Zn7Al (P-6m2)

The starting structure is a calculated one, made by putting other elements into a structure from the Materials Project or the Crystallography Open Database and relaxing it with the learned potential PET-OMat.

We optimised the atoms and lattice with plane-wave r2SCAN in our DFT code, keeping the symmetry. For comparison we relaxed it with the hybrid HSE06 (our DFT code) and PBEsol (our DFT code).

Computing times, on virtual CPUs of a shared AMD EPYC server
Method | k-points | One run
r2SCAN (our DFT code) | 9×9×8 | 65 s on 1 CPU
PBEsol (our DFT code) | 9×9×8 | 41 s on 1 CPU
r2SCAN+rVV10 (VASP) | 9×9×8 | not given
HSE06 (our DFT code) | 7×7×7 | 56 s on 6 CPUs
One run is the wall time to compute the 8-atom cell from scratch, at fixed geometry with those k-points, plus any analysis of its bands, orbitals and charges, which differs between methods.

The resistivity is only the part that phonons cause in a perfect, ordered crystal, by the Boltzmann equation with harmonic phonons and no thermal expansion. In tests, half of 74 compounds measured 1.1 to 2 times r2SCAN's value, or 1.2 to 2.1 times PBEsol's, in part from their defects. A quarter measured more, carbides often several times as much, and a few about a third less than was computed. The mean over directions is the inverse of the mean conductivity, and is near a polycrystal's value. HSE06 tends to make a metal's bands too wide and its moments too large, so a GGA is often nearer to measurement.

The crystal is hexagonal (P-6m2). Its primitive cell in fractional coordinates:
a, b, c = 5.305, 5.305, 4.782 Å; α, β, γ = 90°, 90°, 120°
Al 0.3333 0.6667 0.5
Zn 0 0 0
Zn 0.5003 0.4997 0
Zn 0.9995 0.4997 0
Zn 0.5003 0.0005 0
Zn 0.8333 0.1667 0.5
Zn 0.3334 0.1667 0.5
Zn 0.8333 0.6666 0.5

Method | Formation energy (eV/atom) | Volume per atom (Å³) | Resistivity from phonons at 300 K (mean over directions), in μΩ cm | Bulk modulus (GPa)
r2SCAN | 0.039 | 14.57 | 11.04 | n/a
HSE06 | 0.024 | 15.42 | n/a | 64
PBEsol | 0.033 | 14.42 | 10.17 | 88

It has no band gap in r2SCAN, and the states at the Fermi level are mainly Zn s and Zn p. It has none in HSE06 either.

At 0 K, r2SCAN finds no imaginary vibration in a supercell of 96 atoms. In r2SCAN it is unstable against its elements.